Trigonal Hf4Al2CO from first principles

This crystal was modelled from Ti4Al2CN (P-3m1; itself made from Ti2AlN by substitution) by replacing N by O, then replacing Ti by Hf.

How was it computed?
The geometry is from PBEsol (Quantum ESPRESSO, 80 Ry cutoff) under symmetry constraints. Values from the machine-learned potential MACE-MPA-0 and PBE (VASP) follow a separate relaxation.

Computing times, on virtual CPUs of a shared server
Method | k-points | One run
PBEsol (Quantum ESPRESSO) | 15×15×3 | 3.7 min on 8 CPUs
PBE (VASP) | 15×15×3 | not given
SCAN (VASP) | 15×15×3 | not given
MACE-MPA-0 | n/a | under 1 s on 1 CPU
One run is the wall time to compute the 8-atom cell from scratch, at fixed geometry with those k-points, plus any analysis of its bands, orbitals and charges, which differs between methods.

The density of states is a broadened average over interpolated bands, and can be 20% or more from the value at the Fermi level itself. The formation energy's elemental references include diamond-cubic C.

Where are the atoms?
The crystal is trigonal (P-3m1). Its primitive cell in JSON:
{"lattice_angstrom": [[3.1906, 0.0, 0.0], [-1.5953, 2.7632, 0.0], [0.0, 0.0, 14.2808]], "species": ["C", "O", "Al", "Al", "Hf", "Hf", "Hf", "Hf"], "fractional": [[0.0, 0.0, 0.0], [0.0, 0.0, 0.5], [0.3333, 0.6667, 0.7479], [0.6667, 0.3333, 0.2521], [0.3333, 0.6667, 0.0885], [0.6667, 0.3333, 0.5918], [0.6667, 0.3333, 0.9115], [0.3333, 0.6667, 0.4082]]}

What is known of its stability?
At 0 K, MACE-MPA-0 finds it unstable, with imaginary vibration in a supercell of 32 atoms (down to 63i cm⁻¹).

What does the calculation predict?
Property | Method and value
Formation energy (eV/atom) | PBEsol gives −1.051
Volume per atom (Å³) | PBEsol gives 15.74, MACE-MPA-0 gives 16.07, PBE gives 16.16
Bulk modulus (GPa) | MACE-MPA-0 gives 139
Density of states at E_F (states/eV per atom) | PBEsol gives 0.43, PBE gives 0.44

It has no band gap in PBEsol, and the states at the Fermi level are mainly Hf d.